Trigonal Cs4BaNa7 from first principles

This crystal was derived from CsK2 (P63/mmc) by replacing K by Ba, then replacing 87.5% of the Ba by Na in an ordered pattern.

Method
LDA: plane-wave DFT (GPAW), gave the structure
MACE-MPA-0: machine-learned potential, relaxed for itself

Computing times, on virtual CPUs of a shared server
Method | k-points | One run
LDA (GPAW) | 5×5×3 | 2.3 min on 2 CPUs
MS2 (VASP) | 5×5×3 | not given
MACE-MPA-0 | n/a | under 1 s on 1 CPU
One run is the wall time to compute the 12-atom cell from scratch, at fixed geometry with those k-points, plus any analysis of its bands, orbitals and charges, which differs between methods.

The density of states is a broadened average over interpolated bands, and can be 20% or more from the value at the Fermi level itself.

Structure
The crystal is trigonal (P-3m1). Its primitive cell in fractional coordinates:
a, b, c = 7.646, 7.646, 12.044 Å; α, β, γ = 90°, 90°, 120°
Na 0.1703 0.3407 0.7593
Na 0.8297 0.1703 0.2407
Na 0.3407 0.1703 0.2407
Na 0.6593 0.8297 0.7593
Na 0 0 0
Na 0.8297 0.6593 0.2407
Na 0.1703 0.8297 0.7593
Ba 0 0 0.5
Cs 0.3333 0.6667 0.4416
Cs 0.6667 0.3333 0.9269
Cs 0.6667 0.3333 0.5584
Cs 0.3333 0.6667 0.0731

Properties
Method | Formation energy (eV/atom) | Volume per atom (Å³) | Bulk modulus (GPa) | Density of states within 0.4 eV of E_F (states/eV per atom)
LDA | 0.024 | 50.82 | n/a | 0.75
MACE-MPA-0 | 0.037 | 62.42 | 3 | n/a

It has no band gap in LDA.

Stability
At 0 K, MACE-MPA-0 finds no imaginary vibration in a supercell of 48 atoms. In LDA it is unstable against its elements.